Relaxed structures: WMoS2Te2

The amount of In in WMoS2Te2 was varied, by putting it in place of one Mo atom (next to 6 Te) in cells of 36 and 24 atoms. In each cell the atoms and the lattice relaxed.

In substituting for Mo (next to 6 Te) in WMoS2Te2 (P3m1), 16.7% In, spin-polarized, relaxed in PBE+D3(BJ) (VASP):
{"group": "P31m", "cell": {"a": 5.726, "c": 26.232}, "sites": [["In", "1a", 0, 0, 0.8754], ["Mo", "2b", "1/3", "2/3", 0.8756], ["Mo", "3c", 0, 0.3329, 0.6252], ["S", "1a", 0, 0, 0.0732], ["S", "1a", 0, 0, 0.1892], ["S", "1a", 0, 0, 0.6818], ["S", "2b", "1/3", "2/3", 0.0735], ["S", "2b", "1/3", "2/3", 0.1892], ["S", "2b", "1/3", "2/3", 0.6815], ["S", "3c", 0, 0.3333, 0.436], ["Te", "1a", 0, 0, 0.5518], ["Te", "2b", "1/3", "2/3", 0.5519], ["Te", "3c", 0, 0.3333, 0.3054], ["Te", "3c", 0, 0.3598, 0.7963], ["Te", "3c", 0, 0.3599, 0.9551], ["W", "1a", 0, 0, 0.3791], ["W", "2b", "1/3", "2/3", 0.3791], ["W", "3c", 0, 0.3332, 0.1314]]}

In substituting for Mo (next to 6 Te) in WMoS2Te2 (P3m1), 25% In, relaxed in PBE+D3(BJ) (VASP):
24
Lattice="1.6438 -2.8471 0 1.6438 2.8471 0 0 0 54.1118" pbc="T T T"
S 1.644 -0.949 1.603
W 1.644 0.949 3.134
S 1.644 -0.949 4.66
Te 1.644 0.949 7.717
W 1.644 -0.949 9.655
S 1.644 0.949 11.155
Te 1.644 -0.949 14.214
Mo 1.644 0.949 16.145
S 1.644 -0.949 17.628
Te 1.644 0.949 20.801
In 1.644 -0.949 23.69
Te 1.644 0.949 26.627
S 1.644 -0.949 29.844
W 1.644 0.949 31.382
S 1.644 -0.949 32.909
Te 1.644 0.949 35.959
W 1.644 -0.949 37.9
S 1.644 0.949 39.398
Te 1.644 -0.949 42.433
Mo 1.644 0.949 44.364
S 1.644 -0.949 45.849
Te 1.644 0.949 48.849
Mo 1.644 -0.949 50.76
Te 1.644 0.949 52.662
